Relaxed structures: BaZnIn6

In BaZnIn6, every In atom was replaced by Cd or Pb. Each began in the structure of BaZnIn6, and the atoms and the lattice relaxed within its symmetry.

BaZnIn6 (P4/mmm), relaxed in PBEsol:
{"group": "P4/mmm", "cell": {"a": 4.968, "c": 8.704}, "sites": [["Ba", "1a", 0, 0, 0], ["In", "2h", 0.5, 0.5, 0.1589], ["In", "4i", 0, 0.5, 0.3321], ["Zn", "1b", 0, 0, 0.5]]}

BaZnIn6 (P4/mmm), relaxed in HSE06:
{"group": "P4/mmm", "cell": {"a": 5.034, "c": 8.812}, "sites": [["Ba", "1a", 0, 0, 0], ["In", "2h", 0.5, 0.5, 0.159], ["In", "4i", 0, 0.5, 0.3319], ["Zn", "1b", 0, 0, 0.5]]}

BaZnIn6 (P4/mmm), relaxed in HISS+SOC:
{"group": "P4/mmm", "cell": {"a": 5.006, "c": 8.752}, "sites": [["Ba", "1a", 0, 0, 0], ["In", "2h", 0.5, 0.5, 0.1593], ["In", "4i", 0, 0.5, 0.3321], ["Zn", "1b", 0, 0, 0.5]]}

BaZnCd6 (P4/mmm), relaxed in PBEsol:
{"group": "P4/mmm", "cell": {"a": 4.625, "c": 9.226}, "sites": [["Ba", "1a", 0, 0, 0], ["Cd", "2h", 0.5, 0.5, 0.1525], ["Cd", "4i", 0, 0.5, 0.3378], ["Zn", "1b", 0, 0, 0.5]]}

BaZnCd6 (P4/mmm), relaxed in HSE06:
{"group": "P4/mmm", "cell": {"a": 4.725, "c": 9.456}, "sites": [["Ba", "1a", 0, 0, 0], ["Cd", "2h", 0.5, 0.5, 0.152], ["Cd", "4i", 0, 0.5, 0.339], ["Zn", "1b", 0, 0, 0.5]]}

BaZnCd6 (P4/mmm), relaxed in HISS+SOC:
{"group": "P4/mmm", "cell": {"a": 4.702, "c": 9.436}, "sites": [["Ba", "1a", 0, 0, 0], ["Cd", "2h", 0.5, 0.5, 0.1523], ["Cd", "4i", 0, 0.5, 0.3396], ["Zn", "1b", 0, 0, 0.5]]}

BaZnPb6 (P4/mmm), relaxed in PBEsol:
{"group": "P4/mmm", "cell": {"a": 4.932, "c": 10.63}, "sites": [["Ba", "1a", 0, 0, 0], ["Pb", "2h", 0.5, 0.5, 0.1455], ["Pb", "4i", 0, 0.5, 0.3374], ["Zn", "1b", 0, 0, 0.5]]}

BaZnPb6 (P4/mmm), relaxed in HSE06:
{"group": "P4/mmm", "cell": {"a": 5.019, "c": 10.667}, "sites": [["Ba", "1a", 0, 0, 0], ["Pb", "2h", 0.5, 0.5, 0.147], ["Pb", "4i", 0, 0.5, 0.336], ["Zn", "1b", 0, 0, 0.5]]}

BaZnPb6 (P4/mmm), relaxed in HISS+SOC:
{"group": "P4/mmm", "cell": {"a": 4.981, "c": 10.722}, "sites": [["Ba", "1a", 0, 0, 0], ["Pb", "2h", 0.5, 0.5, 0.1471], ["Pb", "4i", 0, 0.5, 0.3366], ["Zn", "1b", 0, 0, 0.5]]}

BaZnPb6 (P4/mmm), held on the lattice of BaZnIn6, relaxed in r2SCAN:
{"group": "P4/mmm", "cell": {"a": 5.028, "c": 8.765}, "sites": [["Ba", "1a", 0, 0, 0], ["Pb", "2h", 0.5, 0.5, 0.1556], ["Pb", "4i", 0, 0.5, 0.3299], ["Zn", "1b", 0, 0, 0.5]]}

BaZnPb6 (P4/mmm), held on the lattice of BaZnIn6, relaxed in PBEsol:
{"group": "P4/mmm", "cell": {"a": 4.968, "c": 8.704}, "sites": [["Ba", "1a", 0, 0, 0], ["Pb", "2h", 0.5, 0.5, 0.1551], ["Pb", "4i", 0, 0.5, 0.3301], ["Zn", "1b", 0, 0, 0.5]]}

BaZnPb6 (P4/mmm), held on the lattice of BaZnIn6, relaxed in HSE06:
{"group": "P4/mmm", "cell": {"a": 5.035, "c": 8.811}, "sites": [["Ba", "1a", 0, 0, 0], ["Pb", "2h", 0.5, 0.5, 0.1552], ["Pb", "4i", 0, 0.5, 0.3301], ["Zn", "1b", 0, 0, 0.5]]}

BaZnPb6 (P4/mmm), held on the lattice of BaZnIn6, relaxed in HISS+SOC:
{"group": "P4/mmm", "cell": {"a": 5.006, "c": 8.749}, "sites": [["Ba", "1a", 0, 0, 0], ["Pb", "2h", 0.5, 0.5, 0.1555], ["Pb", "4i", 0, 0.5, 0.3293], ["Zn", "1b", 0, 0, 0.5]]}
